Relaxed structures: InAlP2

Biaxial strain was applied to InAlP2 in the (0001) plane. Positive strain is tensile. The atoms and the rest of the lattice relaxed, so that the only stress is the imposed one.

InAlP2 (P3m1), relaxed in r2SCAN (VASP):
{"group": "P3m1", "cell": {"a": 4.008, "c": 6.609}, "sites": [["Al", "1a", 0, 0, 0.9995], ["In", "1b", "1/3", "2/3", 0.503], ["P", "1a", 0, 0, 0.3573], ["P", "1b", "1/3", "2/3", 0.8902]]}

InAlP2 (P3m1), relaxed in N12 (VASP):
{"group": "P3m1", "cell": {"a": 3.965, "c": 6.527}, "sites": [["Al", "1a", 0, 0, 0.9995], ["In", "1b", "1/3", "2/3", 0.5028], ["P", "1a", 0, 0, 0.3572], ["P", "1b", "1/3", "2/3", 0.8906]]}

InAlP2 (P3m1), relaxed in LDA (GPAW):
{"group": "P3m1", "cell": {"a": 3.966, "c": 6.53}, "sites": [["Al", "1a", 0, 0, 0.9988], ["In", "1b", "1/3", "2/3", 0.5032], ["P", "1a", 0, 0, 0.3587], ["P", "1b", "1/3", "2/3", 0.8893]]}

InAlP2 (P3m1), relaxed in PBEsol+D3(BJ) (SIESTA):
{"group": "P3m1", "cell": {"a": 3.984, "c": 6.569}, "sites": [["Al", "1a", 0, 0, 0.9982], ["In", "1b", "1/3", "2/3", 0.504], ["P", "1a", 0, 0, 0.3574], ["P", "1b", "1/3", "2/3", 0.8905]]}

InAlP2 (P3m1), -1.5% biaxial strain in the (0001) plane, relaxed in r2SCAN (VASP):
{"group": "P3m1", "cell": {"a": 3.948, "c": 6.658}, "sites": [["Al", "1a", 0, 0, 0.0008], ["In", "1b", "1/3", "2/3", 0.5054], ["P", "1a", 0, 0, 0.3552], ["P", "1b", "1/3", "2/3", 0.8887]]}

InAlP2 (P3m1), -1.5% biaxial strain in the (0001) plane, relaxed in N12 (VASP):
{"group": "P3m1", "cell": {"a": 3.905, "c": 6.579}, "sites": [["Al", "1a", 0, 0, 0.0009], ["In", "1b", "1/3", "2/3", 0.5053], ["P", "1a", 0, 0, 0.3549], ["P", "1b", "1/3", "2/3", 0.8889]]}

InAlP2 (P3m1), -1.5% biaxial strain in the (0001) plane, relaxed in LDA (GPAW):
{"group": "P3m1", "cell": {"a": 3.906, "c": 6.584}, "sites": [["Al", "1a", 0, 0, 0.0003], ["In", "1b", "1/3", "2/3", 0.5058], ["P", "1a", 0, 0, 0.3564], ["P", "1b", "1/3", "2/3", 0.8875]]}

InAlP2 (P3m1), -1.5% biaxial strain in the (0001) plane, relaxed in PBEsol+D3(BJ) (SIESTA):
{"group": "P3m1", "cell": {"a": 3.924, "c": 6.624}, "sites": [["Al", "1a", 0, 0, 0.9999], ["In", "1b", "1/3", "2/3", 0.5065], ["P", "1a", 0, 0, 0.3551], ["P", "1b", "1/3", "2/3", 0.8886]]}

InAlP2 (P3m1), +1.5% biaxial strain in the (0001) plane, relaxed in r2SCAN (VASP):
{"group": "P3m1", "cell": {"a": 4.068, "c": 6.563}, "sites": [["Al", "1a", 0, 0, 0.9985], ["In", "1b", "1/3", "2/3", 0.5007], ["P", "1a", 0, 0, 0.3593], ["P", "1b", "1/3", "2/3", 0.8916]]}

InAlP2 (P3m1), +1.5% biaxial strain in the (0001) plane, relaxed in PBEsol (VASP):
{"group": "P3m1", "cell": {"a": 4.06, "c": 6.534}, "sites": [["Al", "1a", 0, 0, 0.9975], ["In", "1b", "1/3", "2/3", 0.5007], ["P", "1a", 0, 0, 0.3602], ["P", "1b", "1/3", "2/3", 0.8915]]}

InAlP2 (P3m1), +1.5% biaxial strain in the (0001) plane, relaxed in N12 (VASP):
{"group": "P3m1", "cell": {"a": 4.024, "c": 6.477}, "sites": [["Al", "1a", 0, 0, 0.9982], ["In", "1b", "1/3", "2/3", 0.5003], ["P", "1a", 0, 0, 0.3593], ["P", "1b", "1/3", "2/3", 0.8922]]}

InAlP2 (P3m1), +1.5% biaxial strain in the (0001) plane, relaxed in LDA (GPAW):
{"group": "P3m1", "cell": {"a": 4.025, "c": 6.479}, "sites": [["Al", "1a", 0, 0, 0.9974], ["In", "1b", "1/3", "2/3", 0.5008], ["P", "1a", 0, 0, 0.3608], ["P", "1b", "1/3", "2/3", 0.891]]}

InAlP2 (P3m1), +1.5% biaxial strain in the (0001) plane, relaxed in PBEsol+D3(BJ) (SIESTA):
{"group": "P3m1", "cell": {"a": 4.044, "c": 6.516}, "sites": [["Al", "1a", 0, 0, 0.9967], ["In", "1b", "1/3", "2/3", 0.5015], ["P", "1a", 0, 0, 0.3596], ["P", "1b", "1/3", "2/3", 0.8922]]}

InAlP2 (P3m1), +3% biaxial strain in the (0001) plane, relaxed in r2SCAN (VASP):
{"group": "P3m1", "cell": {"a": 4.128, "c": 6.52}, "sites": [["Al", "1a", 0, 0, 0.9976], ["In", "1b", "1/3", "2/3", 0.4985], ["P", "1a", 0, 0, 0.3612], ["P", "1b", "1/3", "2/3", 0.8928]]}

InAlP2 (P3m1), +3% biaxial strain in the (0001) plane, relaxed in PBEsol (VASP):
{"group": "P3m1", "cell": {"a": 4.119, "c": 6.486}, "sites": [["Al", "1a", 0, 0, 0.9964], ["In", "1b", "1/3", "2/3", 0.4984], ["P", "1a", 0, 0, 0.3622], ["P", "1b", "1/3", "2/3", 0.893]]}

InAlP2 (P3m1), +3% biaxial strain in the (0001) plane, relaxed in N12 (VASP):
{"group": "P3m1", "cell": {"a": 4.084, "c": 6.431}, "sites": [["Al", "1a", 0, 0, 0.9971], ["In", "1b", "1/3", "2/3", 0.498], ["P", "1a", 0, 0, 0.3613], ["P", "1b", "1/3", "2/3", 0.8935]]}

InAlP2 (P3m1), +3% biaxial strain in the (0001) plane, relaxed in LDA (GPAW):
{"group": "P3m1", "cell": {"a": 4.085, "c": 6.431}, "sites": [["Al", "1a", 0, 0, 0.9962], ["In", "1b", "1/3", "2/3", 0.4985], ["P", "1a", 0, 0, 0.3628], ["P", "1b", "1/3", "2/3", 0.8925]]}

InAlP2 (P3m1), +3% biaxial strain in the (0001) plane, relaxed in PBEsol+D3(BJ) (SIESTA):
{"group": "P3m1", "cell": {"a": 4.104, "c": 6.466}, "sites": [["Al", "1a", 0, 0, 0.9953], ["In", "1b", "1/3", "2/3", 0.4991], ["P", "1a", 0, 0, 0.3617], ["P", "1b", "1/3", "2/3", 0.8939]]}

InAlP2 (P3m1), +3% biaxial strain in the (0001) plane, other dimensions held, relaxed in r2SCAN (VASP):
{"group": "P3m1", "cell": {"a": 4.128, "c": 6.609}, "sites": [["Al", "1a", 0, 0, 0.9988], ["In", "1b", "1/3", "2/3", 0.4994], ["P", "1a", 0, 0, 0.3602], ["P", "1b", "1/3", "2/3", 0.8916]]}

InAlP2 (P3m1), +3% biaxial strain in the (0001) plane, other dimensions held, relaxed in PBEsol (VASP):
{"group": "P3m1", "cell": {"a": 4.119, "c": 6.585}, "sites": [["Al", "1a", 0, 0, 0.998], ["In", "1b", "1/3", "2/3", 0.4995], ["P", "1a", 0, 0, 0.3611], ["P", "1b", "1/3", "2/3", 0.8915]]}

InAlP2 (P3m1), +3% biaxial strain in the (0001) plane, other dimensions held, relaxed in N12 (VASP):
{"group": "P3m1", "cell": {"a": 4.084, "c": 6.527}, "sites": [["Al", "1a", 0, 0, 0.9987], ["In", "1b", "1/3", "2/3", 0.499], ["P", "1a", 0, 0, 0.3602], ["P", "1b", "1/3", "2/3", 0.892]]}

InAlP2 (P3m1), +3% biaxial strain in the (0001) plane, other dimensions held, relaxed in LDA (GPAW):
{"group": "P3m1", "cell": {"a": 4.085, "c": 6.53}, "sites": [["Al", "1a", 0, 0, 0.9978], ["In", "1b", "1/3", "2/3", 0.4996], ["P", "1a", 0, 0, 0.3617], ["P", "1b", "1/3", "2/3", 0.8909]]}

InAlP2 (P3m1), +3% biaxial strain in the (0001) plane, other dimensions held, relaxed in PBEsol+D3(BJ) (SIESTA):
{"group": "P3m1", "cell": {"a": 4.104, "c": 6.569}, "sites": [["Al", "1a", 0, 0, 0.9971], ["In", "1b", "1/3", "2/3", 0.5003], ["P", "1a", 0, 0, 0.3605], ["P", "1b", "1/3", "2/3", 0.8922]]}
